Relaxed structures: AgTeF6

In AgTeF6, one Te atom in 4 was replaced by Se or Bi. All runs used one cell of 32 atoms, in which the atoms and the lattice relaxed.

AgTeF6 (P-31c), relaxed in PBEsol:
{"group": "P-31c", "cell": {"a": 5.73, "c": 10.475}, "sites": [["Ag", "2c", "1/3", "2/3", 0.25], ["F", "12i", 0.0838, 0.316, 0.1107], ["Te", "2b", 0, 0, 0]]}

AgTeF6 (P-31c), relaxed in r2SCAN:
{"group": "P-31c", "cell": {"a": 5.649, "c": 10.544}, "sites": [["Ag", "2c", "1/3", "2/3", 0.25], ["F", "12i", 0.0645, 0.3117, 0.1096], ["Te", "2b", 0, 0, 0]]}

Se substituting for Te in AgTeF6 (P-31c), 1 in 4, relaxed in PBEsol:
{"group": "P-3", "cell": {"a": 5.656, "c": 20.696}, "sites": [["Ag", "2d", "1/3", "2/3", 0.1166], ["Ag", "2d", "1/3", "2/3", 0.627], ["F", "6g", 0.0666, 0.2997, 0.0527], ["F", "6g", 0.0724, 0.3161, 0.5564], ["F", "6g", 0.0786, 0.7632, 0.6985], ["F", "6g", 0.0801, 0.7613, 0.19], ["Se", "1a", 0, 0, 0], ["Te", "1b", 0, 0, 0.5], ["Te", "2c", 0, 0, 0.245]]}

Bi substituting for Te in AgTeF6 (P-31c), 1 in 4, relaxed in PBEsol:
{"group": "P-3", "cell": {"a": 5.71, "c": 20.905}, "sites": [["Ag", "2d", "1/3", "2/3", 0.1216], ["Ag", "2d", "1/3", "2/3", 0.6251], ["Bi", "1a", 0, 0, 0], ["F", "6g", 0.056, 0.3217, 0.0591], ["F", "6g", 0.0784, 0.3157, 0.5557], ["F", "6g", 0.0879, 0.7726, 0.6958], ["F", "6g", 0.0884, 0.7705, 0.1946], ["Te", "1b", 0, 0, 0.5], ["Te", "2c", 0, 0, 0.2486]]}

Bi substituting for Te in AgTeF6 (P-31c), 1 in 4, relaxed in r2SCAN:
{"group": "P-3", "cell": {"a": 5.615, "c": 21.038}, "sites": [["Ag", "2d", "1/3", "2/3", 0.1207], ["Ag", "2d", "1/3", "2/3", 0.6232], ["Bi", "1a", 0, 0, 0], ["F", "6g", 0.0319, 0.3136, 0.0585], ["F", "6g", 0.047, 0.3087, 0.5556], ["F", "6g", 0.0719, 0.7596, 0.6962], ["F", "6g", 0.0725, 0.7586, 0.1957], ["Te", "1b", 0, 0, 0.5], ["Te", "2c", 0, 0, 0.2492]]}
